Relaxed structures: FeCoNi2

Biaxial strain was applied to FeCoNi2 in the (001) plane. Positive strain is tensile. The atoms and the rest of the lattice relaxed, so that the only stress is the imposed one.

FeCoNi2 (Pmm2), -1% biaxial strain in the (001) plane, spin-polarized, relaxed in PBEsol (Quantum ESPRESSO):
{"group": "Pmm2", "cell": {"a": 3.447, "b": 3.456, "c": 7.047}, "sites": [["Co", "1c", 0.5, 0, 0.751], ["Co", "1d", 0.5, 0.5, 0.9992], ["Fe", "1a", 0, 0, 0.5019], ["Fe", "1a", 0, 0, 0.9988], ["Ni", "1b", 0, 0.5, 0.2505], ["Ni", "1b", 0, 0.5, 0.7479], ["Ni", "1c", 0.5, 0, 0.2499], ["Ni", "1d", 0.5, 0.5, 0.5009]]}

FeCoNi2 (Pmm2), -2% biaxial strain in the (001) plane, spin-polarized, relaxed in PBEsol (Quantum ESPRESSO):
{"group": "Pmm2", "cell": {"a": 3.412, "b": 3.421, "c": 7.125}, "sites": [["Co", "1c", 0.5, 0, 0.7508], ["Co", "1d", 0.5, 0.5, 0.9995], ["Fe", "1a", 0, 0, 0.5016], ["Fe", "1a", 0, 0, 0.9988], ["Ni", "1b", 0, 0.5, 0.2506], ["Ni", "1b", 0, 0.5, 0.748], ["Ni", "1c", 0.5, 0, 0.2499], ["Ni", "1d", 0.5, 0.5, 0.5008]]}

FeCoNi2 (Pmm2), -3% biaxial strain in the (001) plane, spin-polarized, relaxed in PBEsol (Quantum ESPRESSO):
{"group": "Pmm2", "cell": {"a": 3.377, "b": 3.386, "c": 7.2}, "sites": [["Co", "1c", 0.5, 0, 0.7506], ["Co", "1d", 0.5, 0.5, 0.9998], ["Fe", "1a", 0, 0, 0.5013], ["Fe", "1a", 0, 0, 0.9988], ["Ni", "1b", 0, 0.5, 0.2506], ["Ni", "1b", 0, 0.5, 0.7482], ["Ni", "1c", 0.5, 0, 0.2499], ["Ni", "1d", 0.5, 0.5, 0.5008]]}

FeCoNi2 (Pmm2), -3% biaxial strain in the (001) plane, other dimensions held, spin-polarized, relaxed in PBEsol (Quantum ESPRESSO):
{"group": "Pmm2", "cell": {"a": 3.377, "b": 3.386, "c": 6.97}, "sites": [["Co", "1c", 0.5, 0, 0.7507], ["Co", "1d", 0.5, 0.5, 0.9995], ["Fe", "1a", 0, 0, 0.5016], ["Fe", "1a", 0, 0, 0.9987], ["Ni", "1b", 0, 0.5, 0.2505], ["Ni", "1b", 0, 0.5, 0.7482], ["Ni", "1c", 0.5, 0, 0.25], ["Ni", "1d", 0.5, 0.5, 0.5009]]}
